Computed properties of MoVS3Te (Pmn21)

This crystal was derived from WVS3Te (Pmn21; itself made from WS2 by substitution) by replacing W by Mo.

Method
The geometry is from PBE+D3(BJ) (VASP, 500 eV cutoff) under symmetry constraints.

Computing times, on virtual CPUs of a shared server
Method | k-points | One run
PBE+D3(BJ) (VASP) | 11×6×3 | 2.5 min on 4 CPUs
r2SCAN+rVV10 (VASP) | 11×6×3 | 11 min on 8 CPUs
One run is the wall time to compute the 12-atom cell from scratch, at fixed geometry with those k-points, plus any analysis of its bands, orbitals and charges, which differs between methods.

The density of states is a broadened average over interpolated bands, and can be 20% or more from the value at the Fermi level itself. The orbitals' densities at the program's own Fermi level add up to more than the PBE+D3(BJ) density of states. Two such values in three are over 10% too low, and some by half. The formation energy's elemental references include the S8 molecule.

Properties
Property | PBE+D3(BJ)
Formation energy (eV/atom) | −0.796
Volume per atom (Å³) | 18.54
Density of states within 0.4 eV of E_F (states/eV per atom) | 0.50

It has no band gap in PBE+D3(BJ), and the states at the Fermi level are mainly V d and Mo d. Local-orbital optB88-vdW in the program CP2K disagrees on the volume per atom, giving 20.14 Å³.

Structure
data_MoVS3Te
_symmetry_space_group_name_H-M 'Pmn21'
_symmetry_Int_Tables_number 31
_cell_length_a 3.235
_cell_length_b 5.583
_cell_length_c 12.321
_cell_angle_alpha 90
_cell_angle_beta 90
_cell_angle_gamma 90
loop_
_atom_site_label
_atom_site_fract_x
_atom_site_fract_y
_atom_site_fract_z
S1 0 0.434 0.8784
S2 0 0.4342 0.6351
S3 0 0.0821 0.3715
V1 0 0.4183 0.2572
Te1 0 0.0794 0.1013
Mo1 0 0.1032 0.7565